Relaxed structures: Au2In2Sb

A uniaxial stress strained Au2In2Sb along [11-20]. Positive strain is tensile. Indices refer to the conventional cell of the ordered crystal (P-3m1). The atoms and the rest of the lattice relaxed, so that the only stress is the imposed one.

Au2In2Sb (P-3m1), relaxed in LDA (Quantum ESPRESSO):
{"group": "P-3m1", "cell": {"a": 4.387, "c": 6.822}, "sites": [["Au", "2d", "1/3", "2/3", 0.2125], ["In", "2d", "1/3", "2/3", 0.6388], ["Sb", "1a", 0, 0, 0]]}

Au2In2Sb (P-3m1), relaxed in HSE06 (our DFT code):
{"group": "P-3m1", "cell": {"a": 4.476, "c": 6.962}, "sites": [["Au", "2d", "1/3", "2/3", 0.2126], ["In", "2d", "1/3", "2/3", 0.6404], ["Sb", "1a", 0, 0, 0]]}

Au2In2Sb (P-3m1), -1.5% uniaxial strain along [11-20], relaxed in r2SCAN (our DFT code):
{"group": "C2/m", "cell": {"a": 7.898, "b": 4.412, "c": 6.919, "beta": 90.41}, "sites": [["Au", "4i", 0.1695, 0.5, 0.7846], ["In", "4i", 0.1602, 0.5, 0.3576], ["Sb", "2a", 0, 0, 0]]}

Au2In2Sb (P-3m1), -1.5% uniaxial strain along [11-20], relaxed in PBEsol (our DFT code):
{"group": "C2/m", "cell": {"a": 7.891, "b": 4.402, "c": 6.77, "beta": 90.46}, "sites": [["Au", "4i", 0.1695, 0.5, 0.7884], ["In", "4i", 0.1601, 0.5, 0.3558], ["Sb", "2a", 0, 0, 0]]}

Au2In2Sb (P-3m1), -1.5% uniaxial strain along [11-20], relaxed in HSE06 (our DFT code):
{"group": "C2/m", "cell": {"a": 7.927, "b": 4.409, "c": 6.931, "beta": 90.18}, "sites": [["Au", "4i", 0.1698, 0.5, 0.7874], ["In", "4i", 0.1588, 0.5, 0.3583], ["Sb", "2a", 0, 0, 0]]}

Au2In2Sb (P-3m1), -3% uniaxial strain along [11-20], relaxed in r2SCAN (our DFT code):
{"group": "C2/m", "cell": {"a": 7.995, "b": 4.345, "c": 6.922, "beta": 90.84}, "sites": [["Au", "4i", 0.1713, 0.5, 0.7845], ["In", "4i", 0.1555, 0.5, 0.358], ["Sb", "2a", 0, 0, 0]]}

Au2In2Sb (P-3m1), -3% uniaxial strain along [11-20], relaxed in PBEsol (our DFT code):
{"group": "C2/m", "cell": {"a": 7.958, "b": 4.335, "c": 6.796, "beta": 91.03}, "sites": [["Au", "4i", 0.1709, 0.5, 0.7887], ["In", "4i", 0.1565, 0.5, 0.3574], ["Sb", "2a", 0, 0, 0]]}

Au2In2Sb (P-3m1), -3% uniaxial strain along [11-20], relaxed in HSE06 (our DFT code):
{"group": "C2/m", "cell": {"a": 8.001, "b": 4.342, "c": 6.96, "beta": 90.65}, "sites": [["Au", "4i", 0.1715, 0.5, 0.7877], ["In", "4i", 0.1546, 0.5, 0.3592], ["Sb", "2a", 0, 0, 0]]}

Au2In2Sb (P-3m1), -4.5% uniaxial strain along [11-20], relaxed in r2SCAN (our DFT code):
{"group": "C2/m", "cell": {"a": 8.071, "b": 4.278, "c": 6.94, "beta": 91.14}, "sites": [["Au", "4i", 0.1728, 0.5, 0.7846], ["In", "4i", 0.1514, 0.5, 0.3589], ["Sb", "2a", 0, 0, 0]]}

Au2In2Sb (P-3m1), -4.5% uniaxial strain along [11-20], relaxed in PBEsol (our DFT code):
{"group": "C2/m", "cell": {"a": 8.026, "b": 4.268, "c": 6.822, "beta": 91.45}, "sites": [["Au", "4i", 0.1725, 0.5, 0.7889], ["In", "4i", 0.1527, 0.5, 0.3587], ["Sb", "2a", 0, 0, 0]]}

Au2In2Sb (P-3m1), -4.5% uniaxial strain along [11-20], relaxed in LDA (Quantum ESPRESSO):
{"group": "C2/m", "cell": {"a": 7.917, "b": 4.195, "c": 6.807, "beta": 91.78}, "sites": [["Au", "4i", 0.1724, 0.5, 0.7874], ["In", "4i", 0.1527, 0.5, 0.3619], ["Sb", "2a", 0, 0, 0]]}

Au2In2Sb (P-3m1), -4.5% uniaxial strain along [11-20], relaxed in HSE06 (our DFT code):
{"group": "C2/m", "cell": {"a": 8.097, "b": 4.275, "c": 6.966, "beta": 91.15}, "sites": [["Au", "4i", 0.1737, 0.5, 0.7879], ["In", "4i", 0.15, 0.5, 0.3594], ["Sb", "2a", 0, 0, 0]]}

Au2In2Sb (P-3m1), -4.5% uniaxial strain along [11-20], other dimensions held, relaxed in r2SCAN (our DFT code):
{"group": "C2/m", "cell": {"a": 7.758, "b": 4.278, "c": 6.942, "beta": 90.0}, "sites": [["Au", "4i", 0.1711, 0.5, 0.7884], ["In", "4i", 0.1568, 0.5, 0.3644], ["Sb", "2a", 0, 0, 0]]}

Au2In2Sb (P-3m1), -4.5% uniaxial strain along [11-20], other dimensions held, relaxed in PBEsol (our DFT code):
{"group": "C2/m", "cell": {"a": 7.741, "b": 4.268, "c": 6.798, "beta": 90.0}, "sites": [["Au", "4i", 0.1713, 0.5, 0.7921], ["In", "4i", 0.1568, 0.5, 0.3631], ["Sb", "2a", 0, 0, 0]]}

Au2In2Sb (P-3m1), -4.5% uniaxial strain along [11-20], other dimensions held, relaxed in HSE06 (our DFT code):
{"group": "C2/m", "cell": {"a": 7.753, "b": 4.275, "c": 6.962, "beta": 90.0}, "sites": [["Au", "4i", 0.1709, 0.5, 0.7905], ["In", "4i", 0.1569, 0.5, 0.3658], ["Sb", "2a", 0, 0, 0]]}
